Orthorhombic YSc2InN4 from first principles

The starting structure is that of ScN (Fm-3m), with 1/4 of the Sc replaced by In and 1/4 of the Sc replaced by Y in one ordered arrangement.

The geometry is from PBEsol (VASP, 520 eV cutoff) under symmetry constraints. Values from the machine-learned potential MACE-MPA-0 follow a separate relaxation.

Computing times, on virtual CPUs of a shared server
Method | k-points | One run
PBEsol (VASP) | 8×5×4 | 2.3 min on 1 CPU
MACE-MPA-0 | n/a | under 1 s on 1 CPU
One run is the wall time to compute the 8-atom cell from scratch, at fixed geometry with those k-points, plus any analysis of its bands, orbitals and charges, which differs between methods.

Band gap (eV): PBEsol gives 0.61
Formation energy (eV/atom): PBEsol gives −1.412, MACE-MPA-0 gives −1.291
Volume per atom (Å³): PBEsol gives 12.37, MACE-MPA-0 gives 12.70
Bulk modulus (GPa): MACE-MPA-0 gives 179
Harmonic-mean electron mass (m_e): PBEsol gives 0.271
Highest TO phonon at Γ (cm⁻¹): PBEsol gives 604, MACE-MPA-0 gives 588

In PBEsol the gap is indirect; the valence edge is mainly N p; the conduction edge is mainly Sc d.

At 0 K, PBEsol finds no imaginary vibration at the zone centre.

Orthorhombic, Pmmm (No. 47), with a = 3.276 Å, b = 4.671 Å, c = 6.467 Å
N 2r (0, 1/2, 0.253), 1d (1/2, 0, 1/2), 1b (1/2, 0, 0)
Sc 2q (0, 0, 0.255)
Y 1f (1/2, 1/2, 0)
In 1h (1/2, 1/2, 1/2)

Y has 6 N at 2.31 to 2.34 Å; Sc has 6 N at 2.28 to 2.34 Å; In has 6 N at 2.29 to 2.34 Å.